Tetragonal Cr2SeTe from first principles

Cr2SeTe was built from Mn2SeTe (P4mm; itself made from FeSe by substitution) by replacing Mn by Cr.

Method
VASP relaxed the cell in rev-vdW-DF2, with PBE PAW potentials (Cr_pv, Se, Te), a 500 eV cutoff, Gaussian smearing of 0.1 eV. That geometry also served for r2SCAN (VASP) and all-electron LDA (VWN) (FLEUR). A copy was also relaxed with LDA (Quantum ESPRESSO).

Computing times, on virtual CPUs of a shared server
Method | k-points | One run
rev-vdW-DF2 (VASP) | 11×11×7 | not given
LDA (Quantum ESPRESSO) | 11×11×7 | 2.3 min on 2 CPUs
LDA (VWN) (FLEUR) | 11×11×7 | not given
r2SCAN (VASP) | 11×11×7 | not given
One run is the wall time to compute the 4-atom cell from scratch, at fixed geometry with those k-points, plus any analysis of its bands, orbitals and charges, which differs between methods.

The density of states is a broadened average over interpolated bands, and can be 20% or more from the value at the Fermi level itself. The Fermi velocity is from interpolated bands, which at times puts it 10 to 20% too low. The spins were started parallel, and another order may lie lower.

Structure
data_Cr2SeTe
_symmetry_space_group_name_H-M 'P4mm'
_symmetry_Int_Tables_number 99
_cell_length_a 3.552
_cell_length_b 3.552
_cell_length_c 6.402
_cell_angle_alpha 90
_cell_angle_beta 90
_cell_angle_gamma 90
loop_
_atom_site_label
_atom_site_fract_x
_atom_site_fract_y
_atom_site_fract_z
Cr1 0 0.5 0.0093
Se1 0.5 0.5 0.2686
Te1 0 0 0.7127

Properties
Property | rev-vdW-DF2 | r2SCAN | LDA | LDA (VWN)
Formation energy (eV/atom) | −0.111 | n/a | −0.090 | n/a
Spin moment per atom (μB) | 0.16 | 0.16 | 0.12 | 0.10
Volume per atom (Å³) | 20.20 | n/a | 19.06 | n/a
Density of states at E_F (states/eV per atom) | 0.77 | 0.46 | 0.96 | 1.01
Mean Fermi velocity (10⁵ m/s) | 2.2 | 3.1 | 2.1 | 2.0

It has no band gap in rev-vdW-DF2, and the states at the Fermi level are mainly Cr d.

Experiment
A sample of this composition has been made, with a cell that fits P63/mmc (Lotgering et al., 1957).